Relaxed structures: Ga5AlN4P2

One point defect at a time was put into Ga5AlN4P2: P vacancy (next to 1 Al and 3 Ga); Al-on-Ga antisite (next to 4 N); N interstitial. The perfect cell has 24 atoms. Its lattice was held, and the atoms relaxed.

A neutral P vacancy (next to 1 Al and 3 Ga) in Ga5AlN4P2 (R3), 24-atom cell, spin-polarized, relaxed in r2SCAN:
23
Lattice="-5.8733 0 0 -2.9366 5.0864 0 2.9366 1.6955 -11.1557" pbc="T T T"
P 0 3.391 -10.634
N -2.937 1.695 -10.51
Ga -2.937 1.695 -8.487
Ga 0 3.391 -8.348
Al -2.937 5.086 -7.779
N 0.962 1.688 -7.746
N -1.955 3.409 -7.746
N -4.88 5.075 -7.746
Ga -4.925 1.912 -5.738
Ga -1.755 3.309 -5.738
Ga -5.067 4.952 -5.738
N -5.873 3.391 -4.964
P -2.937 5.086 -4.972
P -2.937 1.695 -4.729
Ga -5.873 3.391 -2.857
Ga -2.937 5.086 -2.611
Al -2.937 1.695 -2.328
N -4.937 1.718 -2.092
N -1.917 3.416 -2.092
N -4.893 5.038 -2.092
Ga -5.237 1.817 -0.085
Ga -7.555 3.627 -0.085
Ga -4.828 4.729 -0.085

A neutral P vacancy (next to 1 Al and 3 Ga) in Ga5AlN4P2 (R3), 24-atom cell, spin-polarized, relaxed in PBEsol:
23
Lattice="-5.8665 0 0 -2.9332 5.0805 0 2.9332 1.6935 -11.1307" pbc="T T T"
P 0 3.387 -10.626
N -2.933 1.694 -10.484
Ga -2.933 1.694 -8.46
Ga 0 3.387 -8.332
Al -2.933 5.081 -7.776
N 0.968 1.691 -7.737
N -1.953 3.397 -7.737
N -4.882 5.073 -7.737
Ga -4.913 1.912 -5.73
Ga -1.754 3.299 -5.73
Ga -5.066 4.95 -5.73
P -2.933 5.081 -4.964
N -5.866 3.387 -4.949
P -2.933 1.694 -4.697
Ga -5.866 3.387 -2.861
Ga -2.933 5.081 -2.607
Al -2.933 1.694 -2.293
N -4.94 1.719 -2.083
N -1.908 3.418 -2.083
N -4.885 5.024 -2.083
Ga -5.245 1.814 -0.081
Ga -7.539 3.635 -0.081
Ga -4.815 4.712 -0.081

A neutral Al-on-Ga antisite (next to 4 N) in Ga5AlN4P2 (R3), 24-atom cell, relaxed in r2SCAN:
24
Lattice="-5.8733 0 0 -2.9366 5.0864 0 2.9366 1.6955 -11.1557" pbc="T T T"
P 0 3.391 -10.573
N -2.937 1.695 -10.498
P -2.937 5.086 -10.312
Ga -2.937 1.695 -8.397
Ga 0 3.391 -8.283
Al -2.937 5.086 -7.986
N 0.976 1.724 -7.675
N -1.932 3.379 -7.675
N -4.917 5.07 -7.675
Ga -4.942 1.924 -5.702
Ga -1.736 3.318 -5.702
Ga -5.068 4.931 -5.702
P -2.937 5.086 -4.982
N -5.873 3.391 -4.84
P -2.937 1.695 -4.746
Al -5.873 3.391 -2.812
Ga -2.937 5.086 -2.698
Al -2.937 1.695 -2.42
N -4.939 1.727 -2.124
N -1.909 3.414 -2.124
N -4.899 5.033 -2.124
Ga -5.067 1.558 -0.151
Ga -7.864 3.609 -0.151
Ga -4.69 5.006 -0.151

A neutral Al-on-Ga antisite (next to 4 N) in Ga5AlN4P2 (R3), 24-atom cell, relaxed in PBEsol:
24
Lattice="-5.8665 0 0 -2.9332 5.0805 0 2.9332 1.6935 -11.1307" pbc="T T T"
P 0 3.387 -10.57
N -2.933 1.694 -10.466
P -2.933 5.081 -10.266
Ga -2.933 1.694 -8.384
Ga 0 3.387 -8.275
Al -2.933 5.081 -7.937
N 0.983 1.73 -7.664
N -1.927 3.365 -7.664
N -4.922 5.067 -7.664
Ga -4.926 1.931 -5.693
Ga -1.731 3.301 -5.693
Ga -5.076 4.929 -5.693
P -2.933 5.081 -4.993
N -5.866 3.387 -4.828
P -2.933 1.694 -4.712
Al -5.866 3.387 -2.81
Ga -2.933 5.081 -2.702
Al -2.933 1.694 -2.382
N -4.942 1.722 -2.123
N -1.904 3.418 -2.123
N -4.887 5.02 -2.123
Ga -5.074 1.559 -0.152
Ga -7.846 3.615 -0.152
Ga -4.68 4.987 -0.152

A neutral N interstitial in Ga5AlN4P2 (R3), 24-atom cell, spin-polarized, relaxed in r2SCAN:
25
Lattice="-5.8733 0 0 -2.9366 5.0864 0 2.9366 1.6955 -11.1557" pbc="T T T"
N -3.02 1.659 -10.566
P -0.048 3.399 -10.528
P -2.991 5.113 -10.347
Ga -3.171 1.505 -8.52
Ga 0.176 3.461 -8.268
N -2.75 3.291 -7.966
Al -3.06 5.195 -8.014
N 0.856 1.733 -7.689
N -4.96 5.198 -7.687
N -1.575 3.842 -7.497
Ga -4.926 2.014 -5.747
Ga -5.039 5.063 -5.729
Ga -1.656 3.53 -5.545
P -2.942 5.242 -4.93
P -2.911 1.835 -4.81
N -5.78 3.51 -4.845
Ga -5.854 3.449 -2.801
Ga -2.957 5.156 -2.673
Al -2.96 1.755 -2.475
N -4.913 1.739 -2.082
N -1.974 3.454 -2.139
N -4.911 5.146 -2.133
Ga -2.05 3.591 -0.183
Ga -4.767 5.036 -0.191
Ga -5.107 1.553 -0.104

A neutral N interstitial in Ga5AlN4P2 (R3), 24-atom cell, spin-polarized, relaxed in PBEsol:
25
Lattice="-5.8665 0 0 -2.9332 5.0805 0 2.9332 1.6935 -11.1307" pbc="T T T"
N -3.018 1.649 -10.542
P -0.049 3.387 -10.526
P -2.986 5.097 -10.293
Ga -3.177 1.512 -8.51
Ga 0.178 3.459 -8.263
Al -3.072 5.194 -7.959
N -2.755 3.291 -7.935
N 0.857 1.735 -7.678
N -4.975 5.2 -7.675
N -1.57 3.815 -7.485
Ga -4.901 2.031 -5.743
Ga -5.046 5.067 -5.721
Ga -1.646 3.53 -5.528
P -2.939 5.252 -4.941
P -2.902 1.841 -4.777
N -5.762 3.512 -4.828
Ga -5.844 3.441 -2.799
Ga -2.951 5.146 -2.679
Al -2.955 1.749 -2.442
N -4.916 1.735 -2.08
N -1.96 3.455 -2.141
N -4.9 5.127 -2.135
Ga -2.034 3.589 -0.186
Ga -4.76 5.008 -0.195
Ga -5.114 1.547 -0.107
